Relaxed structures: Sc2ZnO4

One point defect at a time was put into Sc2ZnO4: O vacancy (next to 3 Sc); Sc vacancy (5-fold site). The perfect cell has 28 atoms. Its lattice was held, and the atoms relaxed.

A neutral O vacancy (next to 3 Sc) in Sc2ZnO4 (R3m), 28-atom cell, relaxed in PBE (VASP):
{"group": "R3m", "cell": {"a": 6.799, "c": 26.456}, "sites": [["O", "3a", 0, 0, 0.1329], ["O", "3a", 0, 0, 0.2944], ["O", "3a", 0, 0, 0.7022], ["O", "9b", 0.0013, 0.5007, 0.1337], ["O", "9b", 0.1671, 0.3342, 0.2151], ["O", "9b", 0.1678, 0.3356, 0.035], ["O", "9b", 0.1691, 0.3382, 0.6266], ["Sc", "3a", 0, 0, 0.2145], ["Sc", "3a", 0, 0, 0.997], ["Sc", "9b", 0.0014, 0.5007, 0.9982], ["Sc", "9b", 0.1693, 0.3387, 0.5474], ["Zn", "3a", 0, 0, 0.7792], ["Zn", "9b", 0.0006, 0.5003, 0.7768]]}

A neutral Sc vacancy (5-fold site) in Sc2ZnO4 (R3m), 28-atom cell, spin-polarized, relaxed in PBE (VASP):
{"group": "R3m", "cell": {"a": 6.799, "c": 26.456}, "sites": [["O", "3a", 0, 0, 0.2033], ["O", "3a", 0, 0, 0.3776], ["O", "3a", 0, 0, 0.6026], ["O", "3a", 0, 0, 0.8018], ["O", "9b", 0.0063, 0.5032, 0.7964], ["O", "9b", 0.1701, 0.3401, 0.7007], ["O", "9b", 0.1708, 0.3416, 0.9632], ["O", "9b", 0.1726, 0.3452, 0.5393], ["Sc", "3a", 0, 0, 0.5158], ["Sc", "9b", 0.0007, 0.5004, 0.7166], ["Sc", "9b", 0.1681, 0.3361, 0.8335], ["Zn", "3a", 0, 0, 0.2777], ["Zn", "9b", 0.0003, 0.5001, 0.2859]]}
